Relaxed structures: MgSiO3

One point defect at a time was put into MgSiO3: Mg vacancy; Si vacancy; F interstitial. The perfect cell has 30 atoms. Its lattice was held, and the atoms relaxed.

A neutral Mg vacancy in MgSiO3 (C2/m), 30-atom cell, spin-polarized, relaxed in PBEsol (VASP):
29
Lattice="-1.3774 0 6.1756 -5.3401 -4.201 0.1957 5.3401 -4.201 -0.1957" pbc="T T T"
O 1.853 -5.526 0.919
Mg 3.848 -4.368 0.899
O 2.019 -2.801 0.965
Mg -1.492 -5.435 1.095
O -3.487 -4.276 1.115
O -0.275 -7.002 1.37
O -0.22 -3.983 1.372
O -0.22 -1.619 1.372
Si 1.315 -7.002 1.895
Si 1.322 -4.172 1.992
Si 1.322 -1.43 1.992
O 2.959 -4.223 2.826
O -2.381 -5.579 3.021
O -2.455 -2.801 2.989
O 0.993 -5.556 3.137
O 1.079 -2.801 3.208
O -4.347 -4.246 3.333
Si -2.633 -7.002 4.238
Si -2.666 -4.16 4.197
Si -2.666 -1.441 4.197
O -1.117 -7.002 4.824
O -1.14 -4.197 4.816
O -1.14 -1.404 4.816
Mg 0.164 -5.605 5.062
O 2.004 -4.213 5.06
Mg 0.125 -2.801 5.145
O -3.406 -2.801 5.162
O -3.336 -5.589 5.255
Mg -5.176 -4.197 5.258

A neutral Si vacancy in MgSiO3 (C2/m), 30-atom cell, spin-polarized, relaxed in PBEsol (VASP):
29
Lattice="-1.3774 0 6.1756 -5.3401 -4.201 0.1957 5.3401 -4.201 -0.1957" pbc="T T T"
O -0.143 -4.201 0.936
Mg 3.85 -4.201 0.864
O 2.011 -5.529 0.951
O 2.011 -2.873 0.951
Mg -1.591 -5.643 1.059
O -3.233 -4.201 1.121
Mg -1.591 -2.759 1.059
O -0.161 -6.978 1.185
O -0.161 -1.424 1.185
Si 1.361 -4.201 1.972
Si -4.02 -5.598 2.217
Si -4.02 -2.804 2.217
O 2.932 -4.201 2.878
O -2.442 -5.783 2.988
O 0.812 -5.527 3.044
O 0.812 -2.875 3.044
O -2.442 -2.619 2.988
O -4.508 -4.201 3.175
Si -2.643 -6.95 4.271
Si -2.643 -1.452 4.271
O -1.082 -7.033 4.865
O -1.082 -1.369 4.865
O 1.992 -4.201 5.017
Mg 0.166 -5.594 5.133
Mg 0.166 -2.808 5.133
Mg -4.855 -4.201 5.154
O -3.499 -5.884 5.306
O -3.499 -2.518 5.306
O -1.204 -4.201 5.672

A neutral F interstitial in MgSiO3 (C2/m), 30-atom cell, spin-polarized, relaxed in PBEsol (VASP):
{"group": "C2/m", "cell": {"a": 10.687, "b": 8.402, "c": 6.327, "beta": 104.67}, "sites": [["F", "2a", 0, 0, 0], ["Mg", "4i", 0.1202, 0.5, 0.8231], ["Mg", "8j", 0.1159, 0.1616, 0.8342], ["O", "4i", 0.0025, 0, 0.3241], ["O", "4i", 0.1639, 0.5, 0.5188], ["O", "4i", 0.2035, 0.5, 0.1568], ["O", "8j", 0.0042, 0.3317, 0.2265], ["O", "8j", 0.1696, 0.17, 0.5356], ["O", "8j", 0.1989, 0.1621, 0.1687], ["Si", "4i", 0.1621, 0, 0.3505], ["Si", "8j", 0.16, 0.3314, 0.328]]}
